Relaxed structures: AgCuI2

Sheets with different numbers of (100) layers were taken from layered AgCuI2, stacked as in the bulk. Indices refer to the conventional cell of the ordered crystal (P21/m). Each sheet stands free in vacuum, and its atoms and in-plane lattice relaxed.

AgCuI2 (P21/m), relaxed in PBE+D3(BJ) (VASP):
{"group": "P2_1/m", "cell": {"a": 6.064, "b": 4.195, "c": 8.693, "beta": 90.52}, "sites": [["Ag", "2e", 0.0228, 0.75, 0.8784], ["Cu", "2e", 0.0039, 0.25, 0.6524], ["I", "2e", 0.265, 0.75, 0.6018], ["I", "2e", 0.3086, 0.75, 0.139]]}

A sheet of AgCuI2 (P21/m), 1 layer, relaxed in PBE+D3(BJ) (VASP) (doubtful):
8
Lattice="4.1254 0 0 0 8.514 0 0 0 16.7407" pbc="T T F"
I 1.031 7.274 6.499
I 1.031 3.346 6.617
Ag 1.031 1.045 8.223
Cu 3.094 3.187 8.333
Cu 1.031 5.327 8.407
Ag 3.094 7.469 8.518
I 3.094 5.168 10.124
I 3.094 1.24 10.242

A sheet of AgCuI2 (P21/m), 2 layers, relaxed in PBE+D3(BJ) (VASP):
16
Lattice="4.1616 0 0 0 8.5935 0 0 0 22.805" pbc="T T F"
I 1.04 7.397 6.402
I 1.04 3.399 6.623
Ag 1.04 1.042 8.185
Cu 3.121 3.021 8.274
Cu 1.04 5.544 8.317
Ag 3.121 7.534 8.444
I 3.121 5.153 9.94
I 3.121 1.181 10.194
I 1.04 7.359 12.611
I 1.04 3.387 12.865
Ag 1.04 1.006 14.361
Cu 3.121 2.996 14.488
Cu 1.04 5.52 14.531
Ag 3.121 7.499 14.62
I 3.121 5.141 16.182
I 3.121 1.143 16.403
